Relaxed structures: SrH4N2

In SrH4N2, one Sr atom in 4 was replaced by Sc, Rb or Lu. All runs used one cell of 28 atoms, in which the atoms and the lattice relaxed.

SrH4N2 (Fddd), relaxed in r2SCAN (VASP):
{"group": "Fddd", "origin": 2, "cell": {"a": 7.711, "b": 7.712, "c": 11.055}, "sites": [["H", "32h", 0.0511, 0.0512, 0.9193], ["N", "16g", 0.125, 0.125, 0.388], ["Sr", "8b", 0.125, 0.125, 0.625]]}

SrH4N2 (started in Fddd), relaxed in PBEsol (GPAW) (doubtful: it relaxed to a cell whose proportions differ from the given one's by over 8%):
{"group": "I4_1/amd", "origin": 2, "cell": {"a": 5.422, "c": 10.913}, "sites": [["H", "16h", 0, 0.0999, 0.0786], ["N", "8e", 0, 0.25, 0.1371], ["Sr", "4b", 0, 0.25, 0.375]]}

SrH4N2 (Fddd), relaxed in MS0 (VASP):
{"group": "Fddd", "origin": 2, "cell": {"a": 7.726, "b": 7.728, "c": 11.093}, "sites": [["H", "32h", 0.0514, 0.0515, 0.9194], ["N", "16g", 0.125, 0.125, 0.3881], ["Sr", "8b", 0.125, 0.125, 0.625]]}

Sc substituting for Sr in SrH4N2 (Fddd), 1 in 4, spin-polarized, relaxed in r2SCAN (VASP):
{"group": "C222", "cell": {"a": 7.538, "b": 11.097, "c": 7.345}, "sites": [["H", "8l", 0.0745, 0.2437, 0.9181], ["H", "8l", 0.0764, 0.2854, 0.5778], ["H", "8l", 0.1574, 0.4546, 0.6784], ["H", "8l", 0.1916, 0.0525, 0.8352], ["N", "4g", 0, 0.2993, 0], ["N", "4h", 0, 0.2284, 0.5], ["N", "8l", 0.2195, 0.4939, 0.224], ["Sc", "2b", 0, 0.5, 0], ["Sr", "2d", 0, 0, 0.5], ["Sr", "4k", 0.25, 0.25, 0.2439]]}

Sc substituting for Sr in SrH4N2 (Fddd), 1 in 4, spin-polarized, relaxed in PBEsol (GPAW) (doubtful: it relaxed to a cell whose proportions differ from the given one's by over 8%):
{"group": "C222", "cell": {"a": 7.278, "b": 10.926, "c": 7.528}, "sites": [["H", "8l", 0.0806, 0.2411, 0.9213], ["H", "8l", 0.0832, 0.2881, 0.5735], ["H", "8l", 0.1592, 0.4495, 0.6903], ["H", "8l", 0.1792, 0.0522, 0.8413], ["N", "4g", 0, 0.2978, 0], ["N", "4h", 0, 0.2297, 0.5], ["N", "8l", 0.225, 0.4946, 0.2177], ["Sc", "2b", 0, 0.5, 0], ["Sr", "2d", 0, 0, 0.5], ["Sr", "4k", 0.25, 0.25, 0.2446]]}

Sc substituting for Sr in SrH4N2 (Fddd), 1 in 4, spin-polarized, relaxed in MS0 (VASP):
{"group": "C222", "cell": {"a": 7.588, "b": 11.154, "c": 7.345}, "sites": [["H", "8l", 0.0733, 0.2435, 0.9182], ["H", "8l", 0.0752, 0.2845, 0.5781], ["H", "8l", 0.1577, 0.4533, 0.6785], ["H", "8l", 0.1921, 0.0505, 0.8348], ["N", "4g", 0, 0.2993, 0], ["N", "4h", 0, 0.2275, 0.5], ["N", "8l", 0.2175, 0.4938, 0.2247], ["Sc", "2b", 0, 0.5, 0], ["Sr", "2d", 0, 0, 0.5], ["Sr", "4k", 0.25, 0.25, 0.2437]]}

Rb substituting for Sr in SrH4N2 (Fddd), 1 in 4, spin-polarized, relaxed in r2SCAN (VASP):
{"group": "C222", "cell": {"a": 7.504, "b": 11.33, "c": 8.203}, "sites": [["H", "8l", 0.0809, 0.1816, 0.9361], ["H", "8l", 0.0834, 0.2915, 0.5618], ["H", "8l", 0.1573, 0.4691, 0.6723], ["H", "8l", 0.1849, 0.035, 0.8049], ["N", "4g", 0, 0.2382, 0], ["N", "4h", 0, 0.2354, 0.5], ["N", "8l", 0.2463, 0.0208, 0.2758], ["Rb", "2b", 0, 0.5, 0], ["Sr", "2d", 0, 0, 0.5], ["Sr", "4k", 0.25, 0.25, 0.2446]]}

Rb substituting for Sr in SrH4N2 (Fddd), 1 in 4, spin-polarized, relaxed in PBEsol (GPAW) (doubtful: it relaxed to a cell whose proportions differ from the given one's by over 8%):
{"group": "C222", "cell": {"a": 7.428, "b": 11.187, "c": 8.168}, "sites": [["H", "8l", 0.0823, 0.1794, 0.9349], ["H", "8l", 0.0855, 0.2939, 0.5622], ["H", "8l", 0.1549, 0.4672, 0.673], ["H", "8l", 0.1824, 0.037, 0.8058], ["N", "4g", 0, 0.2372, 0], ["N", "4h", 0, 0.2367, 0.5], ["N", "8l", 0.2462, 0.02, 0.2752], ["Rb", "2b", 0, 0.5, 0], ["Sr", "2d", 0, 0, 0.5], ["Sr", "4k", 0.25, 0.25, 0.2445]]}

Rb substituting for Sr in SrH4N2 (Fddd), 1 in 4, spin-polarized, relaxed in MS0 (VASP):
{"group": "C222", "cell": {"a": 7.66, "b": 11.359, "c": 8.103}, "sites": [["H", "8l", 0.0766, 0.1818, 0.9328], ["H", "8l", 0.0798, 0.2908, 0.5645], ["H", "8l", 0.1602, 0.47, 0.6666], ["H", "8l", 0.1898, 0.038, 0.8043], ["N", "4g", 0, 0.2387, 0], ["N", "4h", 0, 0.2345, 0.5], ["N", "8l", 0.2465, 0.0202, 0.2764], ["Rb", "2b", 0, 0.5, 0], ["Sr", "2d", 0, 0, 0.5], ["Sr", "4k", 0.25, 0.25, 0.2432]]}

Lu substituting for Sr in SrH4N2 (Fddd), 1 in 4, spin-polarized, relaxed in r2SCAN (VASP):
{"group": "C222", "cell": {"a": 7.579, "b": 11.2, "c": 7.457}, "sites": [["H", "8l", 0.0748, 0.2366, 0.9207], ["H", "8l", 0.0757, 0.2844, 0.5769], ["H", "8l", 0.1656, 0.4562, 0.6757], ["H", "8l", 0.184, 0.0478, 0.8304], ["Lu", "2b", 0, 0.5, 0], ["N", "4g", 0, 0.2921, 0], ["N", "4h", 0, 0.2278, 0.5], ["N", "8l", 0.2267, 0.491, 0.2296], ["Sr", "2d", 0, 0, 0.5], ["Sr", "4k", 0.25, 0.25, 0.2479]]}

Lu substituting for Sr in SrH4N2 (Fddd), 1 in 4, spin-polarized, relaxed in PBEsol (GPAW) (doubtful: it relaxed to a cell whose proportions differ from the given one's by over 8%):
{"group": "C222", "cell": {"a": 7.539, "b": 11.062, "c": 7.401}, "sites": [["H", "8l", 0.076, 0.2344, 0.9192], ["H", "8l", 0.0768, 0.2863, 0.5785], ["H", "8l", 0.1648, 0.4546, 0.6742], ["H", "8l", 0.1828, 0.0495, 0.832], ["Lu", "2b", 0, 0.5, 0], ["N", "4g", 0, 0.291, 0], ["N", "4h", 0, 0.2286, 0.5], ["N", "8l", 0.2271, 0.4915, 0.2298], ["Sr", "2d", 0, 0, 0.5], ["Sr", "4k", 0.25, 0.25, 0.2481]]}

Lu substituting for Sr in SrH4N2 (Fddd), 1 in 4, spin-polarized, relaxed in MS0 (VASP):
{"group": "C222", "cell": {"a": 7.521, "b": 11.271, "c": 7.51}, "sites": [["H", "8l", 0.0758, 0.2384, 0.922], ["H", "8l", 0.0768, 0.2835, 0.5754], ["H", "8l", 0.1643, 0.4553, 0.6788], ["H", "8l", 0.1828, 0.0467, 0.8304], ["Lu", "2b", 0, 0.5, 0], ["N", "4g", 0, 0.2938, 0], ["N", "4h", 0, 0.227, 0.5], ["N", "8l", 0.2263, 0.4909, 0.2291], ["Sr", "2d", 0, 0, 0.5], ["Sr", "4k", 0.25, 0.25, 0.2476]]}
